Relaxed structures: LiAsF6

Biaxial strain was applied to LiAsF6 in the (10-10) plane. Positive strain is tensile. Indices refer to the conventional cell of the ordered crystal (R-3). The atoms and the rest of the lattice relaxed, so that the only stress is the imposed one.

LiAsF6 (R-3), +1% biaxial strain in the (10-10) plane, relaxed in PBE (VASP):
{"group": "P-1", "cell": {"a": 5.168, "b": 5.169, "c": 5.364, "alpha": 61.52, "beta": 61.52, "gamma": 60.74}, "sites": [["As", "1a", 0, 0, 0], ["F", "2i", 0.14, 0.3194, 0.7707], ["F", "2i", 0.2274, 0.864, 0.2297], ["F", "2i", 0.3175, 0.7727, 0.7716], ["Li", "1h", 0.5, 0.5, 0.5]]}

LiAsF6 (R-3), +2% biaxial strain in the (10-10) plane, relaxed in PBE (VASP):
{"group": "P-1", "cell": {"a": 5.166, "b": 5.169, "c": 5.391, "alpha": 61.97, "beta": 61.97, "gamma": 61.42}, "sites": [["As", "1a", 0, 0, 0], ["F", "2i", 0.145, 0.3155, 0.7725], ["F", "2i", 0.2271, 0.8632, 0.2287], ["F", "2i", 0.3121, 0.7726, 0.7744], ["Li", "1h", 0.5, 0.5, 0.5]]}

LiAsF6 (R-3), +3% biaxial strain in the (10-10) plane, relaxed in PBE (VASP):
{"group": "P-1", "cell": {"a": 5.165, "b": 5.171, "c": 5.422, "alpha": 62.36, "beta": 62.38, "gamma": 62.08}, "sites": [["As", "1a", 0, 0, 0], ["F", "2i", 0.1496, 0.3118, 0.7743], ["F", "2i", 0.2272, 0.8619, 0.2272], ["F", "2i", 0.3064, 0.7731, 0.7767], ["Li", "1h", 0.5, 0.5, 0.5]]}

LiAsF6 (R-3), +3% biaxial strain in the (10-10) plane, other dimensions held, relaxed in PBE (VASP):
{"group": "P-1", "cell": {"a": 5.214, "b": 5.214, "c": 5.45, "alpha": 61.89, "beta": 61.89, "gamma": 61.48}, "sites": [["As", "1a", 0, 0, 0], ["F", "2i", 0.1452, 0.7718, 0.7742], ["F", "2i", 0.2273, 0.6977, 0.2244], ["F", "2i", 0.3071, 0.153, 0.7741], ["Li", "1h", 0.5, 0.5, 0.5]]}
